Relaxed structures: NaGaO2

Films of NaGaO2 with (010) faces were cut to different thicknesses. Each has the bulk's composition, and bare surfaces. The in-plane lattice was held at the bulk's, and all atoms relaxed.

NaGaO2 (Pna21), relaxed in HSE06:
{"group": "Pna2_1", "cell": {"a": 5.565, "b": 7.138, "c": 5.329}, "sites": [["Ga", "4a", 0.0638, 0.6262, 0.0117], ["Na", "4a", 0.0716, 0.1224, 0.9978], ["O", "4a", 0.0406, 0.5882, 0.3542], ["O", "4a", 0.1156, 0.1639, 0.4312]]}

NaGaO2 (Pna21), relaxed in r2SCAN:
{"group": "Pna2_1", "cell": {"a": 5.515, "b": 7.19, "c": 5.284}, "sites": [["Ga", "4a", 0.0638, 0.6261, 0.0114], ["Na", "4a", 0.0674, 0.1225, 0.9955], ["O", "4a", 0.0397, 0.5888, 0.3571], ["O", "4a", 0.1125, 0.1632, 0.4308]]}

NaGaO2 (Pna21), relaxed in r2SCAN+rVV10:
{"group": "Pna2_1", "cell": {"a": 5.474, "b": 7.205, "c": 5.247}, "sites": [["Ga", "4a", 0.0641, 0.626, 0.0112], ["Na", "4a", 0.0644, 0.1225, 0.9943], ["O", "4a", 0.0396, 0.5894, 0.3592], ["O", "4a", 0.1101, 0.1626, 0.4303]]}

The (010) surface of NaGaO2 (Pna21), 3.6 Å film, relaxed in HSE06:
8
Lattice="5.3286 0 0 0 5.5649 0 0 0 15.3388" pbc="T T F"
O 3.072 2.283 6.639
Na 5.318 2.315 6.608
O 0.815 0.276 7.008
Ga 2.545 0.734 7.177
Ga 5.21 4.831 8.162
O 3.48 5.289 8.33
Na 2.654 3.25 8.731
O 0.407 3.282 8.7

The (010) surface of NaGaO2 (Pna21), 3.6 Å film, relaxed in PBEsol:
8
Lattice="5.309 0 0 0 5.5326 0 0 0 15.3388" pbc="T T F"
Na 0.004 2.323 6.581
O 3.051 2.289 6.628
O 0.802 0.265 6.969
Ga 2.54 0.73 7.175
Ga 5.194 4.803 8.164
O 3.457 5.267 8.37
O 0.397 3.244 8.711
Na 2.659 3.21 8.758

The (010) surface of NaGaO2 (Pna21), 3.6 Å film, relaxed in r2SCAN:
8
Lattice="5.2846 0 0 0 5.5149 0 0 0 15.3388" pbc="T T F"
Na 0.017 2.323 6.567
O 3.034 2.288 6.632
O 0.794 0.257 6.974
Ga 2.523 0.73 7.17
Ga 5.166 4.785 8.169
O 3.436 5.258 8.365
O 0.392 3.227 8.707
Na 2.659 3.192 8.772

The (010) surface of NaGaO2 (Pna21), 3.6 Å film, relaxed in r2SCAN+rVV10:
8
Lattice="5.2461 0 0 0 5.4729 0 0 0 15.3388" pbc="T T F"
Na 0.034 2.323 6.544
O 3.007 2.286 6.626
O 0.778 0.241 6.954
Ga 2.503 0.726 7.163
Ga 5.126 4.747 8.176
O 3.401 5.231 8.385
O 0.384 3.187 8.713
Na 2.657 3.15 8.795

The (010) surface of NaGaO2 (Pna21), 7.2 Å film, relaxed in HSE06:
16
Lattice="5.3286 0 0 0 5.5649 0 0 0 18.9323" pbc="T T F"
O 3.074 2.141 6.52
Na 5.323 2.352 6.592
O 0.795 0.173 7.102
Ga 2.532 0.619 7.131
Na 2.674 3.225 8.447
O 3.446 5.275 8.392
Ga 5.28 5.132 8.621
O 0.377 3.341 8.81
O 0.377 0.559 10.122
Ga 5.28 2.349 10.312
Na 2.674 0.443 10.486
O 3.446 2.493 10.54
O 0.795 2.956 11.83
Ga 2.532 3.402 11.801
Na 5.323 5.135 12.34
O 3.074 4.924 12.412

The (010) surface of NaGaO2 (Pna21), 7.2 Å film, relaxed in PBEsol:
16
Lattice="5.309 0 0 0 5.5326 0 0 0 18.9323" pbc="T T F"
O 3.054 2.144 6.487
Na 0.006 2.354 6.57
O 0.777 0.164 7.075
Ga 2.522 0.62 7.122
Na 2.672 3.193 8.446
O 3.425 5.248 8.405
Ga 5.267 5.104 8.619
O 0.381 3.303 8.788
O 0.381 0.536 10.144
Ga 5.267 2.338 10.313
Na 2.672 0.427 10.487
O 3.425 2.482 10.527
Ga 2.522 3.387 11.81
O 0.777 2.931 11.857
O 3.054 4.91 12.445
Na 0.006 5.12 12.363

The (010) surface of NaGaO2 (Pna21), 7.2 Å film, relaxed in r2SCAN:
16
Lattice="5.2846 0 0 0 5.5149 0 0 0 18.9323" pbc="T T F"
O 3.037 2.142 6.495
Na 0.02 2.362 6.563
O 0.77 0.161 7.079
Ga 2.509 0.615 7.112
O 3.405 5.236 8.399
Na 2.665 3.178 8.454
Ga 5.24 5.08 8.617
O 0.375 3.285 8.795
O 0.375 0.528 10.137
Ga 5.24 2.322 10.315
Na 2.665 0.421 10.479
O 3.405 2.479 10.533
Ga 2.509 3.372 11.82
O 0.77 2.918 11.853
O 3.037 4.899 12.438
Na 0.02 5.12 12.369

The (010) surface of NaGaO2 (Pna21), 7.2 Å film, relaxed in r2SCAN+rVV10:
16
Lattice="5.2461 0 0 0 5.4729 0 0 0 18.9323" pbc="T T F"
O 3.008 2.14 6.481
Na 0.035 2.368 6.546
O 0.752 0.15 7.062
Ga 2.49 0.609 7.096
O 3.371 5.203 8.4
Na 2.657 3.141 8.458
Ga 5.204 5.038 8.613
O 0.374 3.244 8.789
O 0.374 0.507 10.143
Ga 5.204 2.301 10.319
Na 2.657 0.405 10.474
O 3.371 2.466 10.532
Ga 2.49 3.345 11.837
O 0.752 2.886 11.87
Na 0.035 5.104 12.386
O 3.008 4.877 12.452

The (010) surface of NaGaO2 (Pna21), 10.8 Å film, relaxed in HSE06:
24
Lattice="5.3286 0 0 0 5.5649 0 0 0 22.5258" pbc="T T F"
O 3.065 2.241 6.579
Na 5.317 2.452 6.624
O 0.787 0.241 7.068
Ga 2.521 0.698 7.13
O 3.44 5.336 8.377
Na 2.674 3.276 8.561
Ga 5.275 5.21 8.587
O 0.36 3.428 8.841
O 0.396 0.651 10.077
Ga 5.275 2.433 10.343
Na 2.688 0.416 10.453
O 3.452 2.562 10.644
O 0.788 3.003 11.882
Na 0.024 5.149 12.073
Ga 2.61 3.132 12.183
O 3.06 4.914 12.449
O 3.024 2.137 13.685
Ga 2.611 0.355 13.939
Na 0.009 2.289 13.965
O 0.776 0.229 14.149
Ga 5.186 4.867 15.396
O 3.451 5.324 15.458
Na 2.653 3.113 15.902
O 0.4 3.324 15.946

The (010) surface of NaGaO2 (Pna21), 10.8 Å film, relaxed in PBEsol:
24
Lattice="5.309 0 0 0 5.5326 0 0 0 22.5258" pbc="T T F"
O 3.044 2.242 6.538
Na 0 2.452 6.589
O 0.766 0.227 7.023
Ga 2.509 0.694 7.108
O 3.416 5.302 8.375
Na 2.67 3.237 8.549
Ga 5.26 5.181 8.569
O 0.362 3.388 8.808
O 0.406 0.633 10.076
Ga 5.261 2.422 10.335
Na 2.686 0.401 10.447
O 3.432 2.552 10.633
O 0.777 2.981 11.893
Na 0.032 5.132 12.079
Ga 2.607 3.111 12.191
O 3.061 4.899 12.45
O 3.016 2.144 13.718
Ga 2.606 0.351 13.957
Na 0.016 2.296 13.977
O 0.762 0.231 14.151
Ga 5.163 4.838 15.418
O 3.421 5.305 15.503
Na 2.654 3.081 15.937
O 0.389 3.291 15.988

The (010) surface of NaGaO2 (Pna21), 10.8 Å film, relaxed in r2SCAN:
24
Lattice="5.2846 0 0 0 5.5149 0 0 0 22.5258" pbc="T T F"
O 3.027 2.243 6.544
Na 0.014 2.464 6.581
O 0.76 0.228 7.029
Ga 2.497 0.693 7.099
O 3.398 5.294 8.37
Na 2.665 3.226 8.555
Ga 5.234 5.161 8.568
O 0.356 3.375 8.814
O 0.398 0.626 10.073
Ga 5.235 2.409 10.335
Na 2.678 0.394 10.445
O 3.413 2.545 10.637
O 0.77 2.97 11.889
Na 0.036 5.121 12.081
Ga 2.593 3.106 12.191
O 3.041 4.889 12.453
O 2.998 2.14 13.712
Ga 2.591 0.354 13.958
Na 0.023 2.289 13.971
O 0.755 0.221 14.156
Ga 5.139 4.821 15.427
O 3.403 5.286 15.497
Na 2.657 3.051 15.945
O 0.385 3.272 15.982

The (010) surface of NaGaO2 (Pna21), 10.8 Å film, relaxed in r2SCAN+rVV10:
24
Lattice="5.2461 0 0 0 5.4729 0 0 0 22.5258" pbc="T T F"
O 2.997 2.242 6.525
Na 0.029 2.471 6.557
O 0.742 0.218 7.006
Ga 2.477 0.688 7.079
O 3.362 5.261 8.367
Na 2.656 3.188 8.552
Ga 5.197 5.119 8.558
O 0.354 3.333 8.8
O 0.399 0.607 10.072
Ga 5.2 2.389 10.332
Na 2.667 0.377 10.441
O 3.379 2.529 10.632
O 0.756 2.944 11.893
Na 0.044 5.096 12.085
Ga 2.577 3.084 12.194
O 3.022 4.866 12.454
O 2.977 2.14 13.726
Ga 2.574 0.354 13.967
Na 0.033 2.285 13.974
O 0.739 0.212 14.158
Ga 5.1 4.784 15.447
O 3.365 5.255 15.52
Na 2.652 3.002 15.969
O 0.374 3.231 16.001
